Relaxed structures from a DFT study of Ti on Zr's site in ZrO2 (P21/c)

They can include metastable forms and reference structures, such as a clean host or a free molecule. Learned potentials proposed many of the starting structures, and made any amorphous part.

A periodic cell (O48TiZr23, charge +2), relaxed in r2SCAN:
72
Lattice="6.0144 -5.2253 -5.2696 6.0144 5.2253 -5.2696 3.4302 0 10.5104" pbc="T T T"
O 8.504 0.862 -7.048
Zr 10.204 -0.246 -6.774
Zr 7.34 2.415 -6.356
O 9.024 -1.827 -5.954
O 10.911 1.292 -5.405
O 6.265 -1.259 -5.171
O 11.406 -1.247 -5.156
O 6.215 4.021 -5.07
O 8.099 1.782 -4.404
Zr 9.885 2.769 -4.229
Zr 9.976 -2.363 -4.132
Ti 6.673 -5.065 -3.67
Zr 6.92 0.211 -3.738
Zr 12.124 0.242 -3.739
O 8.612 -1 -3.439
O 5.29 -3.942 -2.79
O 10.526 1.331 -2.777
O 5.358 1.352 -2.742
O 5.793 -1.344 -2.532
O 11.015 -1.326 -2.543
O 5.838 3.923 -2.524
O 7.623 -4.304 -1.983
O 7.697 0.871 -1.847
O 12.872 0.938 -1.845
O 2.513 0.963 -1.843
Zr 4.201 -0.182 -1.512
Zr 9.414 -0.222 -1.547
Zr 14.576 -0.191 -1.517
Zr 6.48 -2.82 -1.158
Zr 6.523 2.382 -1.133
O 8.216 3.54 -0.888
O 3.067 -1.751 -0.814
O 8.202 -1.721 -0.834
O 4.934 1.307 -0.116
O 10.067 1.292 -0.147
O 5.387 -1.247 0.102
O 10.537 -1.246 0.089
O 7.256 -3.508 0.731
O 2.393 0.544 0.813
O 12.417 1.72 0.775
O 7.255 1.751 0.778
Zr 8.942 -2.365 1.057
Zr 8.979 2.848 1.088
Zr 6.057 0.228 1.505
Zr 11.205 0.246 1.497
O 2.585 -0.642 1.673
O 7.746 -0.884 1.817
O 7.805 4.353 1.836
O 12.88 -0.938 1.881
O 9.6 -3.854 2.494
O 4.48 1.368 2.523
O 9.639 1.367 2.488
O 4.825 -1.327 2.715
O 10.081 -1.315 2.694
O 10.117 3.91 2.775
O 6.807 0.902 3.416
Zr 8.517 -0.179 3.722
Zr 3.367 -0.127 3.764
Zr 10.707 -2.749 4.016
Zr 5.605 -2.806 4.141
Zr 5.648 2.415 4.166
O 7.345 -1.707 4.449
O 7.358 3.531 4.464
O 4.038 1.296 5.139
O 9.207 1.291 5.14
O 9.415 -3.904 5.234
O 4.526 -1.248 5.378
O 6.382 1.728 6.042
Zr 8.094 -2.361 6.35
Zr 8.098 2.826 6.368
Zr 5.186 0.231 6.786
O 6.9 -0.866 7.089

A periodic cell (O48TiZr23, charge +2), relaxed in r2SCAN:
72
Lattice="6.0144 -5.2253 -5.2696 6.0144 5.2253 -5.2696 3.4302 0 10.5104" pbc="T T T"
O 8.52 0.877 -7.065
Zr 10.233 -0.185 -6.785
Zr 7.363 2.407 -6.357
O 9.084 -1.789 -5.962
O 10.927 1.295 -5.382
O 6.277 -1.232 -5.181
O 11.458 -1.229 -5.15
O 6.215 4.073 -5.059
O 7.083 -3.824 -4.688
O 8.129 1.73 -4.447
Zr 9.863 2.811 -4.185
Zr 10.028 -2.299 -4.137
Zr 6.939 0.212 -3.757
Zr 12.134 0.268 -3.743
O 8.649 -0.976 -3.44
O 10.55 1.345 -2.76
O 5.317 -3.969 -2.74
O 5.378 1.339 -2.746
O 5.826 -1.351 -2.528
O 11.046 -1.315 -2.535
O 5.837 3.864 -2.474
O 7.71 -4.317 -1.965
O 12.928 0.947 -1.857
O 2.545 0.935 -1.824
O 7.719 0.871 -1.846
Zr 4.245 -0.199 -1.525
Zr 9.431 -0.224 -1.543
Zr 6.479 -2.836 -1.156
Zr 6.539 2.337 -1.096
O 3.066 -1.718 -0.792
O 8.214 -1.727 -0.846
O 8.214 3.525 -0.826
O 4.9 1.294 -0.102
O 10.096 1.282 -0.141
O 5.407 -1.265 0.099
O 10.556 -1.26 0.078
O 7.295 -3.536 0.705
O 7.266 1.712 0.787
O 12.449 1.715 0.788
Zr 8.964 -2.375 1.044
Zr 8.998 2.826 1.085
Zr 6.064 0.203 1.516
Zr 11.222 0.239 1.49
O 2.558 -0.878 1.808
O 7.756 -0.915 1.829
Ti 0.898 -0.108 1.847
O 7.798 4.315 1.835
O 12.898 -0.939 1.876
O 9.657 -3.857 2.444
O 4.464 1.368 2.488
O 9.65 1.358 2.489
O 4.924 -1.327 2.728
O 10.105 -1.287 2.674
O 10.137 3.889 2.751
O 6.808 0.888 3.419
Zr 3.424 -0.207 3.747
Zr 8.535 -0.187 3.726
Zr 8.556 4.957 3.7
Zr 10.809 -2.717 3.954
Zr 5.661 -2.818 4.159
Zr 5.64 2.392 4.153
O 7.361 -1.695 4.483
O 7.365 3.5 4.45
O 9.234 -3.789 5.029
O 4.067 1.267 5.112
O 9.214 1.312 5.132
O 4.548 -1.269 5.373
O 6.393 1.729 6.045
Zr 8.125 -2.356 6.394
Zr 8.108 2.831 6.355
Zr 5.205 0.226 6.767
O 6.922 -0.878 7.097

A periodic cell (O48TiZr23, charge +2), relaxed in HSE06:
72
Lattice="6.0144 -5.2253 -5.2696 6.0144 5.2253 -5.2696 3.4302 0 10.5104" pbc="T T T"
O 8.54 0.873 -7.108
Zr 10.226 -0.233 -6.785
Zr 7.354 2.376 -6.387
O 8.998 -1.837 -5.936
O 10.902 1.3 -5.407
O 6.269 -1.292 -5.167
O 11.372 -1.255 -5.158
O 6.241 3.983 -5.076
O 8.104 1.713 -4.499
Zr 9.776 2.833 -4.194
Zr 9.91 -2.349 -4.098
Zr 6.924 0.219 -3.755
Zr 12.102 0.244 -3.773
O 7.921 -3.587 -3.557
O 8.658 -0.874 -3.437
O 5.355 1.362 -2.752
O 10.544 1.355 -2.786
O 5.394 -3.979 -2.746
O 5.786 -1.333 -2.542
O 10.985 -1.334 -2.535
O 5.861 3.945 -2.531
O 7.882 -4.04 -2.184
O 7.706 0.944 -1.884
O 12.917 0.969 -1.937
O 2.5 0.907 -1.799
Zr 9.393 -0.197 -1.552
Zr 14.569 -0.212 -1.556
Zr 4.204 -0.195 -1.545
Zr 6.401 -2.761 -1.13
Zr 6.505 2.39 -1.119
O 3.041 -1.724 -0.804
O 8.143 -1.652 -0.811
O 8.164 3.622 -0.801
O 10.107 1.282 -0.158
O 4.907 1.286 -0.119
O 5.371 -1.278 0.091
O 10.515 -1.281 0.085
O 7.33 -3.651 0.552
O 12.486 1.635 0.728
O 7.283 1.702 0.73
Zr 8.94 -2.397 1.009
Zr 8.971 2.85 1.083
Ti 0.782 0 1.539
Zr 6.08 0.227 1.486
Zr 11.218 0.216 1.486
O 7.716 -0.972 1.836
O 2.454 -0.872 1.804
O 12.88 -0.982 1.907
O 7.758 4.292 1.864
O 9.633 -3.875 2.441
O 4.537 1.347 2.485
O 9.661 1.339 2.461
O 4.884 -1.328 2.722
O 10.076 -1.336 2.691
O 10.095 3.889 2.753
O 6.849 0.91 3.376
Zr 3.448 -0.243 3.701
Zr 8.516 -0.217 3.707
Zr 10.71 -2.767 4.006
Zr 5.656 -2.847 4.143
Zr 5.653 2.392 4.146
O 7.361 -1.722 4.481
O 7.343 3.548 4.49
O 4.078 1.25 5.081
O 9.209 1.27 5.11
O 9.446 -3.986 5.17
O 4.535 -1.285 5.365
O 6.396 1.696 6.029
Zr 8.148 -2.421 6.347
Zr 8.083 2.815 6.355
Zr 5.206 0.201 6.77
O 6.901 -0.924 7.088

A periodic cell (O48TiZr23), relaxed in HSE06:
72
Lattice="6.0144 -5.2253 -5.2696 6.0144 5.2253 -5.2696 3.4302 0 10.5104" pbc="T T T"
O 8.553 0.907 -7.108
Zr 10.271 -0.235 -6.811
Zr 7.334 -2.846 -6.38
Zr 7.357 2.401 -6.367
O 9.051 -1.741 -6.035
O 10.935 1.279 -5.424
O 6.24 -1.259 -5.143
O 11.384 -1.272 -5.135
O 6.278 4.052 -5.065
O 8.118 1.721 -4.47
O 8.061 -3.594 -4.436
Zr 9.83 -2.393 -4.162
Zr 9.811 2.849 -4.184
Zr 6.919 0.222 -3.742
Zr 12.081 0.223 -3.747
O 8.623 -0.918 -3.431
O 5.419 -3.938 -2.818
O 5.361 1.332 -2.766
O 10.507 1.344 -2.784
O 5.806 -1.364 -2.515
O 10.964 -1.346 -2.516
O 5.802 3.865 -2.481
O 7.662 -4.354 -1.924
O 12.841 0.909 -1.863
O 2.535 0.896 -1.839
O 7.686 0.888 -1.847
Zr 4.244 -0.224 -1.542
Zr 9.396 -0.227 -1.542
Zr 14.57 -0.2 -1.524
Zr 6.486 -2.853 -1.139
Zr 6.489 2.391 -1.116
O 3.059 -1.724 -0.798
O 8.204 -1.736 -0.82
O 8.203 3.512 -0.81
O 4.916 1.272 -0.135
O 10.075 1.27 -0.146
O 5.381 -1.27 0.116
O 10.529 -1.27 0.113
O 7.267 -3.535 0.745
O 7.251 1.721 0.786
O 12.409 1.71 0.767
Zr 8.961 -2.392 1.078
Zr 8.962 2.847 1.097
Zr 6.058 0.228 1.51
Zr 11.21 0.227 1.517
Ti 1.004 0.277 1.546
O 7.76 -0.904 1.822
O 12.907 -0.907 1.837
O 2.527 -0.848 1.799
O 7.773 4.331 1.835
O 9.653 -3.882 2.475
O 4.486 1.341 2.49
O 9.645 1.344 2.486
O 4.893 -1.337 2.735
O 10.092 -1.344 2.745
O 10.102 3.887 2.763
O 6.82 0.897 3.41
Zr 3.362 -0.213 3.715
Zr 8.532 -0.218 3.72
Zr 5.622 -2.834 4.152
Zr 5.649 2.393 4.163
O 7.333 -1.713 4.451
O 7.371 3.521 4.472
O 9.214 -3.917 5.099
O 4.064 1.27 5.112
O 9.225 1.295 5.116
O 4.516 -1.269 5.383
O 6.405 1.729 6.045
Zr 8.126 -2.42 6.339
Zr 8.147 2.88 6.366
Zr 5.221 0.226 6.771
O 6.914 -0.904 7.081

A periodic cell (O48TiZr23, charge -1, net moment 1 μB), relaxed in HSE06:
72
Lattice="6.0144 -5.2253 -5.2696 6.0144 5.2253 -5.2696 3.4302 0 10.5104" pbc="T T T"
O 8.528 0.88 -7.091
Zr 10.281 -0.209 -6.815
Zr 7.355 -2.856 -6.351
Zr 7.343 2.409 -6.362
O 9.07 -1.735 -6.078
O 10.939 1.262 -5.389
O 11.396 -1.273 -5.15
O 6.259 3.971 -5.153
O 6.246 -1.262 -5.142
O 8.1 -3.513 -4.479
O 8.103 1.732 -4.464
Zr 9.792 -2.407 -4.187
Zr 9.814 2.858 -4.164
Zr 6.917 0.224 -3.745
Zr 12.064 0.217 -3.743
O 8.638 -0.878 -3.445
O 5.357 1.347 -2.769
O 10.501 1.35 -2.762
O 5.322 -3.881 -2.736
O 5.824 -1.346 -2.517
O 10.962 -1.341 -2.514
O 5.807 3.874 -2.506
O 7.647 -4.362 -1.867
O 2.537 0.876 -1.846
O 7.676 0.883 -1.835
O 12.833 0.892 -1.848
Zr 4.251 -0.226 -1.543
Zr 9.396 -0.221 -1.54
Zr 14.574 -0.206 -1.532
Zr 6.478 -2.855 -1.126
Zr 6.478 2.401 -1.117
O 3.071 -1.742 -0.816
O 8.215 -1.745 -0.826
O 8.207 3.495 -0.813
O 4.923 1.265 -0.139
O 10.07 1.268 -0.134
O 5.388 -1.267 0.113
O 10.531 -1.267 0.113
O 7.255 -3.511 0.781
O 7.247 1.733 0.793
O 12.394 1.732 0.787
Zr 8.968 -2.398 1.083
Zr 8.965 2.847 1.088
Zr 6.058 0.225 1.511
Zr 11.207 0.223 1.524
Ti 0.935 0.237 1.578
O 2.63 -0.889 1.822
O 7.777 -0.886 1.809
O 12.919 -0.884 1.809
O 7.774 4.339 1.824
O 9.653 -3.888 2.481
O 4.495 1.346 2.492
O 9.635 1.352 2.492
O 4.96 -1.339 2.747
O 10.094 -1.347 2.742
O 10.111 3.886 2.731
O 6.822 0.89 3.415
Zr 3.36 -0.219 3.691
Zr 8.539 -0.225 3.721
Zr 5.626 -2.832 4.155
Zr 5.636 2.394 4.154
O 7.347 -1.728 4.443
O 7.35 3.517 4.45
O 9.192 -3.932 5.11
O 4.063 1.273 5.117
O 9.21 1.274 5.118
O 4.52 -1.267 5.371
O 6.398 1.737 6.043
Zr 8.142 2.88 6.347
Zr 8.136 -2.429 6.352
Zr 5.218 0.225 6.763
O 6.929 -0.891 7.066

A periodic cell (O48TiZr23, charge -2, net moment 2 μB), relaxed in HSE06:
72
Lattice="6.0144 -5.2253 -5.2696 6.0144 5.2253 -5.2696 3.4302 0 10.5104" pbc="T T T"
O 8.507 0.857 -7.079
Zr 10.289 -0.204 -6.82
Zr 7.338 2.408 -6.365
Zr 7.378 -2.87 -6.331
O 9.084 -1.725 -6.095
O 10.95 1.253 -5.368
O 11.416 -1.266 -5.152
O 6.223 3.901 -5.223
O 6.253 -1.267 -5.141
O 8.124 -3.438 -4.49
O 8.095 1.742 -4.461
Zr 9.786 -2.401 -4.2
Zr 9.818 2.862 -4.162
Zr 6.922 0.224 -3.748
Zr 12.063 0.22 -3.736
O 8.656 -0.85 -3.448
O 5.358 1.327 -2.777
O 10.501 1.356 -2.751
O 5.235 -3.85 -2.677
O 5.844 -1.345 -2.521
O 10.962 -1.333 -2.506
O 5.77 3.827 -2.499
O 7.68 -4.317 -1.803
O 2.548 0.868 -1.848
O 7.675 0.887 -1.832
O 12.829 0.89 -1.844
Zr 4.258 -0.239 -1.551
Zr 9.392 -0.218 -1.538
Zr 14.575 -0.213 -1.538
Zr 6.487 -2.862 -1.119
Zr 6.473 2.398 -1.12
O 3.077 -1.752 -0.827
O 8.217 -1.725 -0.812
O 8.205 3.493 -0.815
O 4.929 1.263 -0.146
O 10.069 1.27 -0.135
O 5.386 -1.258 0.114
O 10.533 -1.264 0.12
O 7.252 -3.498 0.81
O 7.247 1.73 0.796
O 12.385 1.733 0.793
Zr 8.973 -2.4 1.089
Zr 8.964 2.845 1.08
Zr 6.062 0.223 1.516
Zr 11.212 0.222 1.533
Ti 0.864 0.224 1.571
O 2.672 -0.899 1.829
O 7.783 -0.884 1.81
O 12.917 -0.88 1.797
O 7.777 4.338 1.82
O 9.667 -3.903 2.474
O 4.505 1.349 2.488
O 9.631 1.354 2.49
O 10.091 -1.356 2.744
O 4.99 -1.341 2.748
O 10.12 3.884 2.708
O 6.827 0.894 3.417
Zr 3.346 -0.21 3.674
Zr 8.541 -0.236 3.723
Zr 5.635 -2.827 4.158
Zr 5.634 2.394 4.15
O 7.343 -1.717 4.444
O 7.317 3.531 4.448
O 9.142 -3.906 5.073
O 4.071 1.279 5.121
O 9.209 1.251 5.115
O 4.517 -1.267 5.367
O 6.402 1.73 6.038
Zr 8.141 2.877 6.336
Zr 8.153 -2.448 6.353
Zr 5.231 0.217 6.758
O 6.94 -0.897 7.062

A periodic cell (O48TiZr23, charge +1, net moment 1 μB), relaxed in HSE06:
72
Lattice="6.0144 -5.2253 -5.2696 6.0144 5.2253 -5.2696 3.4302 0 10.5104" pbc="T T T"
O 8.57 0.902 -7.111
Zr 10.293 -0.233 -6.824
Zr 7.376 -2.807 -6.416
Zr 7.408 2.377 -6.398
O 9.058 -1.742 -6.04
O 10.936 1.277 -5.44
O 11.366 -1.284 -5.144
O 6.232 -1.222 -5.136
O 6.216 4.283 -5.045
O 7.912 -3.623 -4.463
O 8.118 1.744 -4.473
Zr 9.813 -2.408 -4.157
Zr 9.846 2.82 -4.185
Zr 12.07 0.21 -3.772
Zr 6.92 0.239 -3.741
O 8.612 -0.929 -3.442
O 5.436 -3.93 -2.856
O 10.502 1.323 -2.797
O 5.358 1.352 -2.763
O 10.957 -1.371 -2.538
O 5.794 -1.344 -2.501
O 5.848 3.877 -2.488
O 12.814 0.862 -1.872
O 7.679 -4.395 -1.84
O 2.531 0.914 -1.84
O 7.683 0.873 -1.841
Zr 14.528 -0.255 -1.603
Zr 9.401 -0.233 -1.553
Zr 4.247 -0.2 -1.524
Zr 6.496 -2.836 -1.14
Zr 6.501 2.382 -1.104
O 8.215 -1.753 -0.829
O 3.065 -1.709 -0.791
O 8.225 3.479 -0.81
O 10.082 1.261 -0.156
O 4.902 1.271 -0.118
O 5.394 -1.273 0.118
O 10.536 -1.275 0.097
O 7.245 -3.512 0.768
O 7.247 1.716 0.797
O 12.389 1.736 0.792
Zr 8.953 -2.392 1.078
Zr 8.978 2.812 1.08
Zr 6.061 0.212 1.52
Zr 11.214 0.215 1.495
Ti 1.072 0.169 1.696
O 2.574 -0.884 1.844
O 7.78 -0.89 1.825
O 12.918 -0.908 1.839
O 7.772 4.317 1.797
O 9.646 -3.878 2.472
O 4.466 1.32 2.496
O 9.656 1.319 2.479
O 4.929 -1.363 2.74
O 10.111 -1.338 2.736
O 10.102 3.861 2.751
O 6.804 0.862 3.436
Zr 8.546 -0.201 3.72
Zr 3.417 -0.238 3.76
Zr 5.637 -2.851 4.149
Zr 5.638 2.387 4.16
O 7.381 -1.763 4.443
O 7.385 3.477 4.444
O 8.996 -3.779 4.931
O 4.075 1.263 5.128
O 9.241 1.352 5.109
O 4.535 -1.271 5.379
O 6.405 1.751 6.059
Zr 8.092 -2.364 6.391
Zr 8.14 2.889 6.354
Zr 5.212 0.242 6.775
O 6.906 -0.873 7.09

A periodic cell (O48TiZr23, charge +2), relaxed in DD-RSH-CAM:
72
Lattice="6.0144 -5.2253 -5.2696 6.0144 5.2253 -5.2696 3.4302 0 10.5104" pbc="T T T"
O 8.561 0.897 -7.138
Zr 10.225 -0.231 -6.781
Zr 7.361 2.369 -6.393
O 8.99 -1.825 -5.919
O 10.919 1.306 -5.42
O 6.247 -1.29 -5.159
O 11.356 -1.25 -5.146
O 6.218 3.985 -5.059
O 8.125 1.685 -4.527
Zr 9.772 2.835 -4.189
Zr 9.905 -2.345 -4.093
Zr 6.926 0.223 -3.758
Zr 12.105 0.248 -3.774
O 7.942 -3.626 -3.57
O 8.638 -0.895 -3.412
O 5.416 -3.988 -2.759
O 5.371 1.361 -2.765
O 10.561 1.355 -2.796
O 5.771 -1.337 -2.536
O 10.967 -1.335 -2.523
O 5.843 3.945 -2.515
O 7.898 -4.023 -2.196
O 12.928 0.99 -1.958
O 7.72 0.962 -1.907
O 2.517 0.924 -1.826
Zr 9.39 -0.199 -1.551
Zr 14.561 -0.21 -1.551
Zr 4.201 -0.199 -1.545
Zr 6.407 -2.758 -1.13
Zr 6.512 2.386 -1.119
O 3.023 -1.699 -0.775
O 8.132 -1.632 -0.788
O 8.155 3.627 -0.777
O 10.124 1.28 -0.17
O 4.926 1.283 -0.131
O 5.358 -1.281 0.099
O 10.502 -1.282 0.095
O 7.337 -3.658 0.541
O 12.499 1.617 0.703
O 7.296 1.684 0.71
Zr 8.936 -2.394 1.012
Zr 8.964 2.852 1.087
Ti 0.776 -0.008 1.545
Zr 6.088 0.23 1.483
Zr 11.225 0.218 1.481
O 2.435 -0.903 1.841
O 7.708 -0.985 1.855
O 12.87 -1 1.926
O 7.746 4.281 1.882
O 9.652 -3.874 2.428
O 9.681 1.34 2.447
O 4.555 1.346 2.473
O 4.866 -1.327 2.73
O 10.061 -1.33 2.7
O 10.078 3.891 2.769
O 6.866 0.933 3.351
Zr 3.435 -0.244 3.705
Zr 8.51 -0.217 3.708
Zr 10.714 -2.765 4
Zr 5.658 -2.845 4.14
Zr 5.657 2.388 4.141
O 7.341 -1.698 4.503
O 7.331 3.565 4.509
O 4.093 1.253 5.067
O 9.227 1.273 5.095
O 9.46 -3.982 5.155
O 4.514 -1.284 5.38
O 6.41 1.672 6.002
Zr 8.141 -2.417 6.347
Zr 8.075 2.813 6.354
Zr 5.207 0.203 6.766
O 6.886 -0.943 7.11

A periodic cell (O48TiZr23), relaxed in DD-RSH-CAM:
72
Lattice="6.0144 -5.2253 -5.2696 6.0144 5.2253 -5.2696 3.4302 0 10.5104" pbc="T T T"
O 8.566 0.926 -7.131
Zr 10.263 -0.245 -6.803
Zr 7.335 -2.844 -6.394
Zr 7.366 2.397 -6.373
O 9.038 -1.727 -6.011
O 10.953 1.277 -5.445
O 11.364 -1.273 -5.113
O 6.223 -1.249 -5.133
O 6.256 4.077 -5.04
O 8.067 -3.609 -4.462
O 8.134 1.701 -4.493
Zr 9.826 -2.391 -4.155
Zr 9.806 2.851 -4.177
Zr 12.087 0.224 -3.75
Zr 6.925 0.226 -3.748
O 8.609 -0.938 -3.408
O 5.454 -3.95 -2.846
O 5.376 1.322 -2.779
O 10.524 1.343 -2.799
O 5.788 -1.373 -2.506
O 10.947 -1.345 -2.5
O 5.768 3.843 -2.451
O 7.683 -4.332 -1.948
O 2.547 0.912 -1.858
O 7.702 0.909 -1.872
O 12.855 0.933 -1.889
Zr 4.238 -0.227 -1.541
Zr 9.391 -0.228 -1.538
Zr 14.564 -0.196 -1.517
Zr 6.489 -2.855 -1.146
Zr 6.492 2.383 -1.117
O 3.047 -1.706 -0.775
O 8.187 -1.714 -0.796
O 8.185 3.534 -0.784
O 10.093 1.269 -0.16
O 4.93 1.27 -0.143
O 5.362 -1.27 0.129
O 10.511 -1.271 0.125
O 7.283 -3.56 0.717
O 12.424 1.687 0.741
O 7.266 1.697 0.764
Zr 8.954 -2.394 1.081
Zr 8.955 2.848 1.102
Zr 6.063 0.227 1.506
Zr 11.216 0.227 1.51
Ti 1.028 0.291 1.55
O 2.521 -0.863 1.824
O 7.744 -0.928 1.848
O 12.892 -0.927 1.861
O 7.757 4.307 1.862
O 9.673 -3.884 2.456
O 4.503 1.34 2.476
O 9.662 1.343 2.472
O 4.873 -1.34 2.748
O 10.074 -1.343 2.753
O 10.084 3.884 2.782
O 6.837 0.922 3.384
Zr 3.361 -0.218 3.723
Zr 8.527 -0.218 3.724
Zr 5.628 -2.836 4.148
Zr 5.657 2.394 4.162
O 7.314 -1.684 4.477
O 7.357 3.547 4.501
O 9.211 -3.889 5.062
O 4.084 1.27 5.097
O 9.241 1.305 5.104
O 4.501 -1.274 5.402
O 6.42 1.709 6.023
Zr 8.125 -2.423 6.334
Zr 8.144 2.886 6.374
Zr 5.23 0.226 6.767
O 6.901 -0.93 7.106

A periodic cell (O48TiZr23, charge -1, net moment 1 μB), relaxed in DD-RSH-CAM:
72
Lattice="6.0144 -5.2253 -5.2696 6.0144 5.2253 -5.2696 3.4302 0 10.5104" pbc="T T T"
O 8.547 0.909 -7.123
Zr 10.276 -0.208 -6.816
Zr 7.362 -2.858 -6.353
Zr 7.35 2.405 -6.364
O 9.053 -1.704 -6.051
O 10.959 1.264 -5.404
O 6.226 -1.263 -5.126
O 11.378 -1.275 -5.137
O 6.238 3.963 -5.142
O 8.116 -3.531 -4.508
O 8.122 1.702 -4.494
Zr 9.785 -2.403 -4.187
Zr 9.808 2.857 -4.162
Zr 6.924 0.226 -3.746
Zr 12.072 0.219 -3.745
O 8.62 -0.906 -3.415
O 5.346 -3.882 -2.752
O 5.376 1.344 -2.784
O 10.52 1.345 -2.776
O 5.806 -1.342 -2.501
O 10.944 -1.338 -2.499
O 5.787 3.873 -2.492
O 7.669 -4.33 -1.892
O 2.554 0.904 -1.874
O 7.695 0.912 -1.865
O 12.851 0.921 -1.877
Zr 4.243 -0.229 -1.541
Zr 9.39 -0.224 -1.539
Zr 14.567 -0.207 -1.53
Zr 6.487 -2.859 -1.127
Zr 6.486 2.398 -1.117
O 3.053 -1.715 -0.786
O 8.196 -1.714 -0.795
O 8.188 3.523 -0.783
O 4.941 1.267 -0.154
O 10.088 1.271 -0.15
O 5.368 -1.269 0.129
O 10.513 -1.27 0.128
O 7.273 -3.539 0.754
O 7.266 1.704 0.764
O 12.412 1.703 0.757
Zr 8.96 -2.395 1.085
Zr 8.958 2.849 1.09
Zr 6.064 0.228 1.51
Zr 11.215 0.225 1.522
Ti 0.947 0.238 1.576
O 7.758 -0.914 1.839
O 12.903 -0.91 1.837
O 2.615 -0.924 1.853
O 7.756 4.311 1.854
O 9.671 -3.89 2.466
O 4.512 1.343 2.476
O 9.654 1.348 2.477
O 10.092 3.887 2.747
O 4.941 -1.336 2.761
O 10.076 -1.343 2.756
O 6.84 0.918 3.386
Zr 3.352 -0.221 3.693
Zr 8.531 -0.228 3.723
Zr 5.633 -2.834 4.153
Zr 5.643 2.392 4.151
O 7.328 -1.699 4.473
O 7.33 3.545 4.479
O 9.206 -3.924 5.092
O 4.082 1.277 5.103
O 9.229 1.275 5.103
O 4.502 -1.271 5.388
O 6.415 1.707 6.014
Zr 8.133 2.88 6.346
Zr 8.129 -2.427 6.354
Zr 5.224 0.226 6.763
O 6.909 -0.919 7.097

A periodic cell (O48TiZr23, charge -2, net moment 2 μB), relaxed in DD-RSH-CAM:
72
Lattice="6.0144 -5.2253 -5.2696 6.0144 5.2253 -5.2696 3.4302 0 10.5104" pbc="T T T"
O 8.524 0.885 -7.111
Zr 10.284 -0.201 -6.823
Zr 7.339 2.408 -6.366
Zr 7.38 -2.87 -6.332
O 9.064 -1.688 -6.071
O 10.97 1.252 -5.38
O 6.197 3.888 -5.22
O 6.236 -1.269 -5.126
O 11.397 -1.271 -5.138
O 8.146 -3.455 -4.526
O 8.112 1.714 -4.49
Zr 9.781 -2.399 -4.198
Zr 9.817 2.86 -4.158
Zr 6.925 0.224 -3.75
Zr 12.069 0.222 -3.741
O 8.637 -0.878 -3.418
O 5.372 1.319 -2.791
O 10.516 1.351 -2.767
O 5.254 -3.85 -2.69
O 5.829 -1.341 -2.506
O 10.946 -1.329 -2.493
O 5.742 3.82 -2.486
O 2.563 0.895 -1.873
O 7.694 0.915 -1.86
O 12.845 0.912 -1.871
O 7.716 -4.281 -1.821
Zr 4.25 -0.242 -1.546
Zr 9.388 -0.22 -1.534
Zr 14.57 -0.216 -1.534
Zr 6.497 -2.869 -1.126
Zr 6.477 2.396 -1.123
O 3.058 -1.727 -0.799
O 8.196 -1.694 -0.78
O 8.185 3.522 -0.786
O 4.947 1.266 -0.161
O 10.084 1.275 -0.15
O 5.368 -1.261 0.127
O 10.515 -1.265 0.133
O 7.266 -3.515 0.789
O 7.265 1.705 0.77
O 12.403 1.712 0.765
Zr 8.969 -2.396 1.092
Zr 8.96 2.849 1.082
Zr 6.064 0.224 1.514
Zr 11.216 0.228 1.524
Ti 0.876 0.207 1.564
O 7.767 -0.906 1.838
O 12.901 -0.898 1.816
O 7.761 4.314 1.848
O 2.672 -0.937 1.868
O 9.68 -3.902 2.459
O 4.522 1.346 2.476
O 9.646 1.353 2.476
O 10.103 3.887 2.72
O 10.077 -1.351 2.756
O 4.989 -1.34 2.766
O 6.844 0.918 3.392
Zr 3.346 -0.216 3.68
Zr 8.535 -0.24 3.728
Zr 5.636 2.392 4.146
Zr 5.639 -2.83 4.153
O 7.326 -1.694 4.472
O 7.292 3.555 4.473
O 9.154 -3.901 5.059
O 9.225 1.249 5.102
O 4.089 1.282 5.11
O 4.504 -1.269 5.381
O 6.42 1.703 6.013
Zr 8.128 2.875 6.338
Zr 8.148 -2.446 6.357
Zr 5.229 0.219 6.76
O 6.921 -0.921 7.09

A periodic cell (O48TiZr23, charge +1, net moment 1 μB), relaxed in DD-RSH-CAM:
72
Lattice="6.0144 -5.2253 -5.2696 6.0144 5.2253 -5.2696 3.4302 0 10.5104" pbc="T T T"
O 8.591 0.921 -7.141
Zr 10.292 -0.235 -6.82
Zr 7.395 -2.802 -6.424
Zr 7.418 2.369 -6.404
O 9.048 -1.722 -6.014
O 10.955 1.28 -5.457
O 11.351 -1.285 -5.127
O 6.214 -1.221 -5.122
O 6.194 4.289 -5.026
O 7.91 -3.649 -4.492
O 8.141 1.711 -4.503
Zr 9.838 2.824 -4.181
Zr 9.809 -2.407 -4.15
Zr 12.077 0.214 -3.774
Zr 6.927 0.241 -3.744
O 8.597 -0.955 -3.414
O 5.457 -3.931 -2.882
O 5.376 1.35 -2.776
O 10.522 1.322 -2.811
O 10.941 -1.368 -2.522
O 5.773 -1.341 -2.486
O 5.832 3.879 -2.47
O 7.697 -4.37 -1.872
O 2.551 0.942 -1.866
O 7.703 0.899 -1.87
O 12.842 0.89 -1.899
Zr 14.524 -0.271 -1.6
Zr 9.397 -0.235 -1.551
Zr 4.241 -0.203 -1.517
Zr 6.502 -2.838 -1.146
Zr 6.506 2.377 -1.105
O 3.049 -1.688 -0.765
O 8.196 -1.725 -0.8
O 8.206 3.503 -0.782
O 10.102 1.263 -0.171
O 4.917 1.274 -0.13
O 5.377 -1.277 0.133
O 10.519 -1.278 0.112
O 7.265 -3.539 0.737
O 7.266 1.686 0.767
O 12.408 1.712 0.766
Zr 8.947 -2.39 1.081
Zr 8.974 2.809 1.079
Zr 6.066 0.213 1.519
Zr 11.222 0.216 1.491
Ti 1.071 0.168 1.697
O 7.753 4.284 1.828
O 2.555 -0.907 1.868
O 7.762 -0.918 1.854
O 12.903 -0.936 1.868
O 9.663 -3.879 2.463
O 4.482 1.316 2.484
O 9.675 1.313 2.464
O 4.911 -1.361 2.754
O 10.097 -1.336 2.751
O 10.085 3.856 2.764
O 6.823 0.896 3.403
Zr 8.537 -0.206 3.724
Zr 3.41 -0.243 3.761
Zr 5.649 -2.85 4.147
Zr 5.642 2.384 4.159
O 7.349 -1.718 4.479
O 7.365 3.501 4.473
O 8.999 -3.762 4.906
O 4.091 1.263 5.114
O 9.258 1.357 5.095
O 4.516 -1.272 5.392
O 6.421 1.726 6.034
Zr 8.08 -2.351 6.393
Zr 8.139 2.893 6.356
Zr 5.215 0.246 6.773
O 6.882 -0.897 7.125
